Crystal record: Be8HfTa3 (Fmmm)

This crystal was derived from Be2Hf (P6/mmm) by replacing 75% of the Hf by Zr in an ordered pattern, then replacing Zr by Ta.

r2SCAN: meta-GGA DFT (our DFT code), gave the structure
HSE06: hybrid DFT (our DFT code), at the r2SCAN geometry
PET-MAD-S 1.6: machine-learned potential, relaxed for itself
HISS: hybrid DFT (our DFT code), at the r2SCAN geometry

Computing times, on virtual CPUs of a shared AMD EPYC server
Method | k-points | One run
r2SCAN (our DFT code) | 7×7×7 | 55 s on 1 CPU
r2SCAN (VASP) | 7×7×7 | not given
r2SCAN-L (VASP) | 7×7×7 | not given
r2SCAN+SOC (our DFT code) | 7×7×7 | 57 s on 2 CPUs
HSE06 (our DFT code) | 7×7×7 | 49 s on 6 CPUs
HISS (our DFT code) | 7×7×7 | 53 s on 6 CPUs
PET-MAD-S 1.6 | n/a | under 1 s on 1 CPU
One run is the wall time to compute the 12-atom cell from scratch, at fixed geometry with those k-points, plus any analysis of its bands, orbitals and charges, which differs between methods.

HSE06 tends to make a metal's bands too wide and its moments too large, so a GGA is often nearer to measurement. HISS tends to make a metal's bands too wide and its moments too large, so a GGA is often nearer to measurement. HISS is a doubly range-separated hybrid on PBE, with exact exchange only at middle range. The density of states is a broadened average over interpolated bands, and can be 20% or more from the value at the Fermi level itself.

The crystal is orthorhombic (Fmmm). Its primitive cell in POSCAR format:
Be8HfTa3
1.0
-1.8317 -3.1726 -3.0336
1.8317 3.1726 -3.0336
5.4865 -3.1676 -3.0336
Be Ta Hf
8 3 1
Direct
0.5848 0.0848 0.8304
0.5906 0.5906 0.3359
0.0734 0.0734 0.3359
0.0848 0.5848 0.8304
0.4152 0.9152 0.1696
0.4094 0.4094 0.6641
0.9266 0.9266 0.6641
0.9152 0.4152 0.1696
0 0 0
0 0.5 0.5
0.5 0 0.5
0.5 0.5 0

Property | Method and value
Formation energy (eV/atom) | r2SCAN gives −0.217, PET-MAD-S 1.6 gives −0.243
Volume per atom (Å³) | r2SCAN gives 11.73, PET-MAD-S 1.6 gives 11.59
Bulk modulus (GPa) | PET-MAD-S 1.6 gives 148
Density of states within 0.4 eV of E_F (states/eV per atom) | r2SCAN gives 0.33, HSE06 gives 0.27, HISS gives 0.25

It has no band gap in r2SCAN. It has none in HSE06 or HISS either.

At 0 K, PET-MAD-S 1.6 finds it unstable, with imaginary vibration at the zone centre (down to 61i cm⁻¹).